Relaxed structures: HfTi2O6

In HfTi2O6, every Ti atom was replaced by Si, Zr or Sn. Each began in the structure of HfTi2O6, and the atoms and the lattice relaxed within its symmetry.

HfSi2O6 (Cm), relaxed in PBEsol:
{"group": "Cm", "cell": {"a": 13.78, "b": 2.866, "c": 4.455, "beta": 94.19}, "sites": [["Hf", "2a", 0.3437, 0, 0.9584], ["O", "2a", 0.0676, 0.5, 0.316], ["O", "2a", 0.0938, 0, 0.8187], ["O", "2a", 0.2141, 0, 0.2092], ["O", "2a", 0.2536, 0.5, 0.7864], ["O", "2a", 0.4136, 0.5, 0.2155], ["O", "2a", 0.4494, 0, 0.6632], ["Si", "2a", 0.0106, 0, 0.4975], ["Si", "2a", 0.1536, 0.5, 0.0351]]}

HfZr2O6 (Cm), relaxed in PBEsol:
{"group": "Cm", "cell": {"a": 15.039, "b": 3.239, "c": 4.989, "beta": 90.26}, "sites": [["Hf", "2a", 0.3438, 0, 0.0008], ["O", "2a", 0.061, 0.5, 0.6937], ["O", "2a", 0.0987, 0, 0.2061], ["O", "2a", 0.2198, 0, 0.8149], ["O", "2a", 0.2814, 0.5, 0.1856], ["O", "2a", 0.4009, 0.5, 0.7948], ["O", "2a", 0.4384, 0, 0.3041], ["Zr", "2a", 0.1565, 0.5, 0.0001], ["Zr", "2a", 0.4996, 0.5, 0.5]]}

HfSn2O6 (Cm), relaxed in r2SCAN:
{"group": "Cm", "cell": {"a": 14.967, "b": 3.205, "c": 4.9, "beta": 93.09}, "sites": [["Hf", "2a", 0.3438, 0, 0.9715], ["O", "2a", 0.064, 0.5, 0.3206], ["O", "2a", 0.0943, 0, 0.8202], ["O", "2a", 0.2251, 0, 0.1997], ["O", "2a", 0.2736, 0.5, 0.801], ["O", "2a", 0.4048, 0.5, 0.1866], ["O", "2a", 0.437, 0, 0.6767], ["Sn", "2a", 0.0011, 0, 0.4973], ["Sn", "2a", 0.1565, 0.5, 0.0264]]}

HfSn2O6 (Cm), relaxed in PBEsol:
{"group": "Cm", "cell": {"a": 14.952, "b": 3.205, "c": 4.929, "beta": 93.12}, "sites": [["Hf", "2a", 0.1559, 0.5, 0.0288], ["O", "2a", 0.0639, 0.5, 0.3244], ["O", "2a", 0.0952, 0, 0.815], ["O", "2a", 0.2258, 0, 0.1984], ["O", "2a", 0.2745, 0.5, 0.8007], ["O", "2a", 0.4064, 0.5, 0.1784], ["O", "2a", 0.4355, 0, 0.6772], ["Sn", "2a", 0.3436, 0, 0.9738], ["Sn", "2a", 0.4992, 0.5, 0.5031]]}

HfSi2O6 (Cm), held on the lattice of HfTi2O6, relaxed in r2SCAN:
{"group": "Cm", "cell": {"a": 14.478, "b": 3.065, "c": 4.757, "beta": 91.92}, "sites": [["Hf", "2a", 0.1503, 0.5, 0.0177], ["O", "2a", 0.0517, 0.5, 0.3344], ["O", "2a", 0.0848, 0, 0.7732], ["O", "2a", 0.2324, 0, 0.1645], ["O", "2a", 0.2977, 0.5, 0.8283], ["O", "2a", 0.4079, 0.5, 0.2119], ["O", "2a", 0.4359, 0, 0.6976], ["Si", "2a", 0.3487, 0, 0.9687], ["Si", "2a", 0.4906, 0.5, 0.5037]]}

HfSi2O6 (Cm), held on the lattice of HfTi2O6, relaxed in PBEsol:
{"group": "Cm", "cell": {"a": 14.428, "b": 3.051, "c": 4.762, "beta": 91.67}, "sites": [["Hf", "2a", 0.3491, 0, 0.9839], ["O", "2a", 0.064, 0.5, 0.3043], ["O", "2a", 0.093, 0, 0.7916], ["O", "2a", 0.2034, 0, 0.172], ["O", "2a", 0.2674, 0.5, 0.8316], ["O", "2a", 0.4141, 0.5, 0.2269], ["O", "2a", 0.4484, 0, 0.6668], ["Si", "2a", 0.0092, 0, 0.4964], ["Si", "2a", 0.1515, 0.5, 0.0264]]}
